BaMg4La (F-43m)

The starting structure is that of LaRh2 (Fd-3m), with Rh replaced by Mg and half of the La replaced by Ba in one ordered arrangement.

We optimised the atoms and lattice with plane-wave PBEsol in Quantum ESPRESSO, keeping the symmetry. We then ran r2SCAN (VASP) on the result. For comparison we relaxed it with the machine-learned potential PET-MAD-S 1.6.

Computing times, on virtual CPUs of a shared server
Method | k-points | One run
PBEsol (Quantum ESPRESSO) | 7×7×7 | 2.3 min on 4 CPUs
r2SCAN (VASP) | 7×7×7 | not given
PET-MAD-S 1.6 | n/a | under 1 s on 1 CPU
One run is the wall time to compute the 6-atom cell from scratch, at fixed geometry with those k-points, plus any analysis of its bands, orbitals and charges, which differs between methods.

The density of states is a broadened average over interpolated bands, and can be 20% or more from the value at the Fermi level itself.

The crystal is cubic (F-43m). Its primitive cell in POSCAR format:
BaMg4La
1.0
-4.4639 0 -4.4639
0 -4.4639 -4.4639
-4.4639 -4.4639 0
Mg Ba La
4 1 1
Direct
0.6237 0.6237 0.6237
0.6237 0.129 0.6237
0.129 0.6237 0.6237
0.6237 0.6237 0.129
0 0 0
0.25 0.25 0.25

At 0 K, PET-MAD-S 1.6 finds no imaginary vibration in a supercell of 48 atoms.

Formation energy (eV/atom): PBEsol gives −0.071, PET-MAD-S 1.6 gives −0.110
Volume per atom (Å³): PBEsol gives 29.65, PET-MAD-S 1.6 gives 31.11
Bulk modulus (GPa): PET-MAD-S 1.6 gives 31
Density of states at E_F (states/eV per atom): PBEsol gives 0.92, r2SCAN gives 0.82

It has no band gap in PBEsol, and the states at the Fermi level are mainly La d and Ba d.